Relaxed structures: InGa4As3Bi2

In InGa4As3Bi2, every As atom was replaced by N or P. Each began in the structure of InGa4As3Bi2, and the atoms and the lattice relaxed within its symmetry.

InGa4N3Bi2 (R3m), unstable to distortion according to a learned potential, relaxed in PBEsol (VASP):
{"group": "R3m", "cell": {"a": 3.304, "c": 57.76}, "sites": [["Bi", "3a", 0, 0, 0.0581], ["Bi", "3a", 0, 0, 0.6246], ["Ga", "3a", 0, 0, 0.0054], ["Ga", "3a", 0, 0, 0.4343], ["Ga", "3a", 0, 0, 0.5757], ["Ga", "3a", 0, 0, 0.8123], ["In", "3a", 0, 0, 0.1939], ["N", "3a", 0, 0, 0.2316], ["N", "3a", 0, 0, 0.4685], ["N", "3a", 0, 0, 0.8455]]}

InGa4P3Bi2 (R3m), relaxed in PBEsol (VASP):
{"group": "R3m", "cell": {"a": 4.144, "c": 51.494}, "sites": [["Bi", "3a", 0, 0, 0.0537], ["Bi", "3a", 0, 0, 0.6461], ["Ga", "3a", 0, 0, 0.0013], ["Ga", "3a", 0, 0, 0.4093], ["Ga", "3a", 0, 0, 0.5926], ["Ga", "3a", 0, 0, 0.8012], ["In", "3a", 0, 0, 0.1971], ["P", "3a", 0, 0, 0.2468], ["P", "3a", 0, 0, 0.4547], ["P", "3a", 0, 0, 0.847]]}

InGa4P3Bi2 (R3m), held on the lattice of InGa4As3Bi2, relaxed in r2SCAN (VASP):
{"group": "R3m", "cell": {"a": 4.267, "c": 52.379}, "sites": [["Bi", "3a", 0, 0, 0.0541], ["Bi", "3a", 0, 0, 0.647], ["Ga", "3a", 0, 0, 0.0011], ["Ga", "3a", 0, 0, 0.4087], ["Ga", "3a", 0, 0, 0.5932], ["Ga", "3a", 0, 0, 0.8012], ["In", "3a", 0, 0, 0.1968], ["P", "3a", 0, 0, 0.2467], ["P", "3a", 0, 0, 0.4542], ["P", "3a", 0, 0, 0.847]]}

InGa4P3Bi2 (R3m), held on the lattice of InGa4As3Bi2, relaxed in PBEsol (VASP):
{"group": "R3m", "cell": {"a": 4.253, "c": 52.306}, "sites": [["Bi", "3a", 0, 0, 0.054], ["Bi", "3a", 0, 0, 0.6466], ["Ga", "3a", 0, 0, 0.0011], ["Ga", "3a", 0, 0, 0.4092], ["Ga", "3a", 0, 0, 0.5925], ["Ga", "3a", 0, 0, 0.8014], ["In", "3a", 0, 0, 0.1968], ["P", "3a", 0, 0, 0.2466], ["P", "3a", 0, 0, 0.4546], ["P", "3a", 0, 0, 0.8471]]}
